Cd7SeTe6 (R-3m)

The starting structure is that of CdTe (Fm-3m), with 1/7 of the Te replaced by Se in one ordered arrangement.

VASP relaxed the cell in PBE, with PBE PAW potentials (Se, Cd, Te), a 450 eV cutoff, Gaussian smearing of 0.1 eV. A copy was also relaxed with the machine-learned potential PET-OMAD-S.

Computing times, on virtual CPUs of a shared server
Method | k-points | One run
PBE (VASP) | 8×8×8 | 3.9 min on 16 CPUs
PET-OMAD-S | n/a | under 1 s on 1 CPU
One run is the wall time to compute the 14-atom cell from scratch, at fixed geometry with those k-points, plus any analysis of its bands, orbitals and charges, which differs between methods.

A machine-learned potential finds that this structure, once disturbed, distorts and gains at least 64 meV per atom. The density of states is a broadened average over interpolated bands, and can be 20% or more from the value at the Fermi level itself. The orbitals' densities at the program's own Fermi level add up to more than the PBE density of states. Two such values in three are over 10% too low, and some by half.

Property | PBE | PET-OMAD-S
Formation energy (eV/atom) | −0.300 | −0.286
Volume per atom (Å³) | 27.98 | 26.26
Bulk modulus (GPa) | n/a | 54
Density of states within 0.4 eV of E_F (states/eV per atom) | 0.32 | n/a

It has no band gap in PBE, and the states at the Fermi level are mainly Te p.

At 0 K, PET-OMAD-S finds no imaginary vibration in a supercell of 56 atoms.

The crystal is trigonal, R-3m (No. 166, hexagonal axes), with a = 4.276 Å, c = 74.225 Å. Its sites are Se 3b (0, 0, 1/2); Cd 6c (0, 0, 0.1455), 6c (0, 0, 0.4305), 6c (0, 0, 0.2848), 3a (0, 0, 0); Te 6c (0, 0, 0.2124), 6c (0, 0, 0.0726), 6c (0, 0, 0.3575).